Relaxed structures: AlGa3N3P

In AlGa3N3P, every P atom was replaced by As or Sb. Each began in the structure of AlGa3N3P, and the atoms and the lattice relaxed within its symmetry.

AlGa3N3P (Cm), relaxed in BEEF-vdW (VASP):
{"group": "Cm", "cell": {"a": 12.503, "b": 3.373, "c": 5.835, "beta": 117.0}, "sites": [["Al", "2a", 0.2728, 0, 0.6013], ["Ga", "2a", 0.2465, 0.5, 0.0828], ["Ga", "2a", 0.4819, 0, 0.1253], ["Ga", "2a", 0.4998, 0.5, 0.6896], ["N", "2a", 0.0601, 0.5, 0.8963], ["N", "2a", 0.3027, 0, 0.9619], ["N", "2a", 0.3185, 0.5, 0.4987], ["P", "2a", 0.0678, 0, 0.3942]]}

AlGa3N3As (Cm), relaxed in r2SCAN (our DFT code):
{"group": "Cm", "cell": {"a": 12.478, "b": 3.358, "c": 5.829, "beta": 116.6}, "sites": [["Al", "2a", 0.2773, 0, 0.6041], ["As", "2a", 0.069, 0, 0.3941], ["Ga", "2a", 0, 0, 0.6964], ["Ga", "2a", 0.2453, 0.5, 0.0816], ["Ga", "2a", 0.4766, 0, 0.1138], ["N", "2a", 0.0597, 0.5, 0.8968], ["N", "2a", 0.3006, 0, 0.9609], ["N", "2a", 0.3215, 0.5, 0.5021]]}

AlGa3N3As (Cm), relaxed in PBEsol (our DFT code):
{"group": "Cm", "cell": {"a": 12.513, "b": 3.339, "c": 5.837, "beta": 116.61}, "sites": [["Al", "2a", 0.2783, 0, 0.6045], ["As", "2a", 0.07, 0, 0.3961], ["Ga", "2a", 0.2452, 0.5, 0.0828], ["Ga", "2a", 0.4751, 0, 0.1114], ["Ga", "2a", 0.4999, 0.5, 0.697], ["N", "2a", 0.0596, 0.5, 0.898], ["N", "2a", 0.3, 0, 0.9604], ["N", "2a", 0.3218, 0.5, 0.4998]]}

AlGa3N3As (Cm), relaxed in BEEF-vdW (VASP):
{"group": "Cm", "cell": {"a": 12.722, "b": 3.382, "c": 5.955, "beta": 116.56}, "sites": [["Al", "2a", 0.2777, 0, 0.6053], ["As", "2a", 0.0699, 0, 0.3977], ["Ga", "2a", 0.2448, 0.5, 0.0778], ["Ga", "2a", 0.4766, 0, 0.112], ["Ga", "2a", 0.4987, 0.5, 0.6954], ["N", "2a", 0.0594, 0.5, 0.8973], ["N", "2a", 0.3014, 0, 0.958], ["N", "2a", 0.3215, 0.5, 0.5064]]}

AlGa3N3As (Cm), relaxed in HSE06 (our DFT code):
{"group": "Cm", "cell": {"a": 12.447, "b": 3.368, "c": 5.819, "beta": 116.57}, "sites": [["Al", "2a", 0.2775, 0, 0.6044], ["As", "2a", 0.0692, 0, 0.393], ["Ga", "2a", 0.0004, 0, 0.6969], ["Ga", "2a", 0.2451, 0.5, 0.0818], ["Ga", "2a", 0.4765, 0, 0.1145], ["N", "2a", 0.0595, 0.5, 0.8963], ["N", "2a", 0.3002, 0, 0.9614], ["N", "2a", 0.3216, 0.5, 0.5018]]}

AlGa3N3Sb (Cm), relaxed in PBEsol (our DFT code):
{"group": "Cm", "cell": {"a": 12.809, "b": 3.297, "c": 6.882, "beta": 113.27}, "sites": [["Al", "2a", 0.2116, 0.5, 0.3558], ["Ga", "2a", 0, 0, 0.2847], ["Ga", "2a", 0.0278, 0.5, 0.9198], ["Ga", "2a", 0.2789, 0, 0.0501], ["N", "2a", 0.1572, 0, 0.3774], ["N", "2a", 0.2031, 0.5, 0.0584], ["N", "2a", 0.439, 0, 0.1081], ["Sb", "2a", 0.4324, 0.5, 0.5959]]}

AlGa3N3Sb (Cm), relaxed in BEEF-vdW (VASP):
{"group": "Cm", "cell": {"a": 13.011, "b": 3.341, "c": 7.038, "beta": 113.1}, "sites": [["Al", "2a", 0.2103, 0.5, 0.353], ["Ga", "2a", 0.0016, 0, 0.2877], ["Ga", "2a", 0.0259, 0.5, 0.9175], ["Ga", "2a", 0.2792, 0, 0.0484], ["N", "2a", 0.1581, 0, 0.376], ["N", "2a", 0.204, 0.5, 0.062], ["N", "2a", 0.4397, 0, 0.1113], ["Sb", "2a", 0.4311, 0.5, 0.5941]]}

AlGa3N3Sb (Cm), relaxed in HSE06 (our DFT code):
{"group": "Cm", "cell": {"a": 12.855, "b": 3.268, "c": 7.025, "beta": 113.51}, "sites": [["Al", "2a", 0.2114, 0.5, 0.3533], ["Ga", "2a", 0.0004, 0, 0.2831], ["Ga", "2a", 0.027, 0.5, 0.922], ["Ga", "2a", 0.2799, 0, 0.0568], ["N", "2a", 0.1567, 0, 0.3739], ["N", "2a", 0.2032, 0.5, 0.0622], ["N", "2a", 0.4384, 0, 0.1077], ["Sb", "2a", 0.4331, 0.5, 0.591]]}

AlGa3N3As (Cm), held on the lattice of AlGa3N3P, relaxed in r2SCAN (our DFT code):
{"group": "Cm", "cell": {"a": 12.328, "b": 3.336, "c": 5.753, "beta": 116.97}, "sites": [["Al", "2a", 0.2779, 0, 0.6037], ["As", "2a", 0.0694, 0, 0.3936], ["Ga", "2a", 0.001, 0, 0.6974], ["Ga", "2a", 0.2455, 0.5, 0.0842], ["Ga", "2a", 0.4758, 0, 0.1138], ["N", "2a", 0.0599, 0.5, 0.8973], ["N", "2a", 0.2992, 0, 0.9606], ["N", "2a", 0.3213, 0.5, 0.4995]]}

AlGa3N3As (Cm), held on the lattice of AlGa3N3P, relaxed in PBEsol (our DFT code):
{"group": "Cm", "cell": {"a": 12.326, "b": 3.332, "c": 5.749, "beta": 116.93}, "sites": [["Al", "2a", 0.2792, 0, 0.6043], ["As", "2a", 0.0703, 0, 0.394], ["Ga", "2a", 0.0013, 0, 0.698], ["Ga", "2a", 0.2452, 0.5, 0.0852], ["Ga", "2a", 0.4744, 0, 0.1123], ["N", "2a", 0.0597, 0.5, 0.8977], ["N", "2a", 0.2981, 0, 0.9604], ["N", "2a", 0.3217, 0.5, 0.4981]]}

AlGa3N3As (Cm), held on the lattice of AlGa3N3P, relaxed in BEEF-vdW (VASP):
{"group": "Cm", "cell": {"a": 12.503, "b": 3.373, "c": 5.835, "beta": 117.0}, "sites": [["Al", "2a", 0.2783, 0, 0.6044], ["As", "2a", 0.0702, 0, 0.3954], ["Ga", "2a", 0.0004, 0, 0.6966], ["Ga", "2a", 0.2454, 0.5, 0.0829], ["Ga", "2a", 0.4758, 0, 0.1133], ["N", "2a", 0.0598, 0.5, 0.8974], ["N", "2a", 0.2993, 0, 0.9586], ["N", "2a", 0.3208, 0.5, 0.5014]]}

AlGa3N3As (Cm), held on the lattice of AlGa3N3P, relaxed in HSE06 (our DFT code):
{"group": "Cm", "cell": {"a": 12.323, "b": 3.335, "c": 5.755, "beta": 117.0}, "sites": [["Al", "2a", 0.278, 0, 0.6037], ["As", "2a", 0.0696, 0, 0.3935], ["Ga", "2a", 0.0013, 0, 0.6977], ["Ga", "2a", 0.2454, 0.5, 0.084], ["Ga", "2a", 0.4757, 0, 0.1139], ["N", "2a", 0.0597, 0.5, 0.8973], ["N", "2a", 0.299, 0, 0.9607], ["N", "2a", 0.3215, 0.5, 0.4992]]}
